Relaxed structures: CsK2InCl6

Biaxial strain was applied to CsK2InCl6 in the (0001) plane. Positive strain is tensile. Indices refer to the conventional cell of the ordered crystal (R3). The atoms and the rest of the lattice relaxed, so that the only stress is the imposed one.

CsK2InCl6 (R3), relaxed in LDA (SIESTA):
{"group": "R3", "cell": {"a": 7.559, "c": 18.724}, "sites": [["Cl", "9b", 0.0676, 0.3752, 0.1088], ["Cl", "9b", 0.0888, 0.6979, 0.2675], ["Cs", "3a", 0, 0, 0.9928], ["In", "3a", 0, 0, 0.5158], ["K", "3a", 0, 0, 0.2018], ["K", "3a", 0, 0, 0.7267]]}

CsK2InCl6 (R3), -2% biaxial strain in the (0001) plane, relaxed in r2SCAN (our DFT code):
{"group": "R3", "cell": {"a": 7.563, "c": 20.684}, "sites": [["Cl", "9b", 0.0126, 0.2844, 0.5508], ["Cl", "9b", 0.016, 0.744, 0.406], ["Cs", "3a", 0, 0, 0.9959], ["In", "3a", 0, 0, 0.4824], ["K", "3a", 0, 0, 0.2841], ["K", "3a", 0, 0, 0.8011]]}

CsK2InCl6 (R3), -2% biaxial strain in the (0001) plane, relaxed in PBEsol (our DFT code):
{"group": "R3", "cell": {"a": 7.502, "c": 20.52}, "sites": [["Cl", "9b", 0.0631, 0.378, 0.1151], ["Cl", "9b", 0.0734, 0.6762, 0.2605], ["Cs", "3a", 0, 0, 0.0046], ["In", "3a", 0, 0, 0.5169], ["K", "3a", 0, 0, 0.2013], ["K", "3a", 0, 0, 0.7161]]}

CsK2InCl6 (R3), -2% biaxial strain in the (0001) plane, relaxed in LDA (SIESTA):
{"group": "R3", "cell": {"a": 7.408, "c": 19.288}, "sites": [["Cl", "9b", 0.023, 0.2911, 0.5564], ["Cl", "9b", 0.0415, 0.7583, 0.3989], ["Cs", "3a", 0, 0, 0.0063], ["In", "3a", 0, 0, 0.4821], ["K", "3a", 0, 0, 0.2762], ["K", "3a", 0, 0, 0.8038]]}

CsK2InCl6 (R3), -1% biaxial strain in the (0001) plane, relaxed in r2SCAN (our DFT code):
{"group": "R3", "cell": {"a": 7.641, "c": 20.412}, "sites": [["Cl", "9b", 0.0148, 0.284, 0.5516], ["Cl", "9b", 0.0159, 0.7459, 0.4057], ["Cs", "3a", 0, 0, 0.9974], ["In", "3a", 0, 0, 0.4829], ["K", "3a", 0, 0, 0.2824], ["K", "3a", 0, 0, 0.7994]]}

CsK2InCl6 (R3), -1% biaxial strain in the (0001) plane, relaxed in PBEsol (our DFT code):
{"group": "R3", "cell": {"a": 7.579, "c": 20.253}, "sites": [["Cl", "9b", 0.0654, 0.3787, 0.1144], ["Cl", "9b", 0.0755, 0.6766, 0.2609], ["Cs", "3a", 0, 0, 0.0031], ["In", "3a", 0, 0, 0.5164], ["K", "3a", 0, 0, 0.2028], ["K", "3a", 0, 0, 0.7177]]}

CsK2InCl6 (R3), -1% biaxial strain in the (0001) plane, relaxed in LDA (SIESTA):
{"group": "R3", "cell": {"a": 7.483, "c": 19.005}, "sites": [["Cl", "9b", 0.0247, 0.2915, 0.5571], ["Cl", "9b", 0.0361, 0.7568, 0.3991], ["Cs", "3a", 0, 0, 0.0067], ["In", "3a", 0, 0, 0.4832], ["K", "3a", 0, 0, 0.2747], ["K", "3a", 0, 0, 0.801]]}

CsK2InCl6 (R3), +1% biaxial strain in the (0001) plane, relaxed in r2SCAN (our DFT code):
{"group": "R3", "cell": {"a": 7.795, "c": 19.868}, "sites": [["Cl", "9b", 0.0689, 0.3841, 0.1132], ["Cl", "9b", 0.0817, 0.6804, 0.2614], ["Cs", "3a", 0, 0, 0.0001], ["In", "3a", 0, 0, 0.5159], ["K", "3a", 0, 0, 0.2049], ["K", "3a", 0, 0, 0.7208]]}

CsK2InCl6 (R3), +1% biaxial strain in the (0001) plane, relaxed in PBEsol (our DFT code):
{"group": "R3", "cell": {"a": 7.732, "c": 19.731}, "sites": [["Cl", "9b", 0.0091, 0.7451, 0.4052], ["Cl", "9b", 0.0223, 0.2862, 0.5538], ["Cs", "3a", 0, 0, 0.9994], ["In", "3a", 0, 0, 0.4847], ["K", "3a", 0, 0, 0.2795], ["K", "3a", 0, 0, 0.7933]]}

CsK2InCl6 (R3), +1% biaxial strain in the (0001) plane, relaxed in LDA (SIESTA):
{"group": "R3", "cell": {"a": 7.635, "c": 18.448}, "sites": [["Cl", "9b", 0.0263, 0.2911, 0.5587], ["Cl", "9b", 0.027, 0.7544, 0.3993], ["Cs", "3a", 0, 0, 0.0076], ["In", "3a", 0, 0, 0.4851], ["K", "3a", 0, 0, 0.2719], ["K", "3a", 0, 0, 0.7954]]}

CsK2InCl6 (R3), +2% biaxial strain in the (0001) plane, relaxed in r2SCAN (our DFT code):
{"group": "R3", "cell": {"a": 7.872, "c": 19.595}, "sites": [["Cl", "9b", 0.0121, 0.7492, 0.405], ["Cl", "9b", 0.019, 0.2814, 0.5544], ["Cs", "3a", 0, 0, 0.0009], ["In", "3a", 0, 0, 0.4848], ["K", "3a", 0, 0, 0.2778], ["K", "3a", 0, 0, 0.7923]]}

CsK2InCl6 (R3), +2% biaxial strain in the (0001) plane, relaxed in PBEsol (our DFT code):
{"group": "R3", "cell": {"a": 7.808, "c": 19.465}, "sites": [["Cl", "9b", 0.0078, 0.7461, 0.4051], ["Cl", "9b", 0.023, 0.2849, 0.5548], ["Cs", "3a", 0, 0, 0.0004], ["In", "3a", 0, 0, 0.4854], ["K", "3a", 0, 0, 0.2783], ["K", "3a", 0, 0, 0.7906]]}

CsK2InCl6 (R3), +2% biaxial strain in the (0001) plane, relaxed in LDA (SIESTA):
{"group": "R3", "cell": {"a": 7.71, "c": 18.17}, "sites": [["Cl", "9b", 0.023, 0.7535, 0.3994], ["Cl", "9b", 0.0265, 0.2903, 0.5597], ["Cs", "3a", 0, 0, 0.0081], ["In", "3a", 0, 0, 0.4861], ["K", "3a", 0, 0, 0.2705], ["K", "3a", 0, 0, 0.7922]]}

CsK2InCl6 (R3), +2% biaxial strain in the (0001) plane, other dimensions held, relaxed in r2SCAN (our DFT code):
{"group": "R3", "cell": {"a": 7.872, "c": 20.139}, "sites": [["Cl", "9b", 0.0106, 0.7483, 0.4062], ["Cl", "9b", 0.0188, 0.2812, 0.5525], ["Cs", "3a", 0, 0, 0.9997], ["In", "3a", 0, 0, 0.4842], ["K", "3a", 0, 0, 0.2804], ["K", "3a", 0, 0, 0.7939]]}

CsK2InCl6 (R3), +2% biaxial strain in the (0001) plane, other dimensions held, relaxed in PBEsol (our DFT code):
{"group": "R3", "cell": {"a": 7.808, "c": 19.989}, "sites": [["Cl", "9b", 0.0065, 0.7454, 0.4061], ["Cl", "9b", 0.023, 0.2848, 0.5529], ["Cs", "3a", 0, 0, 0.9995], ["In", "3a", 0, 0, 0.4847], ["K", "3a", 0, 0, 0.2807], ["K", "3a", 0, 0, 0.7924]]}

CsK2InCl6 (R3), +2% biaxial strain in the (0001) plane, other dimensions held, relaxed in LDA (SIESTA):
{"group": "R3", "cell": {"a": 7.71, "c": 18.724}, "sites": [["Cl", "9b", 0.0199, 0.7517, 0.4012], ["Cl", "9b", 0.026, 0.2902, 0.5576], ["Cs", "3a", 0, 0, 0.0052], ["In", "3a", 0, 0, 0.4857], ["K", "3a", 0, 0, 0.2741], ["K", "3a", 0, 0, 0.7929]]}
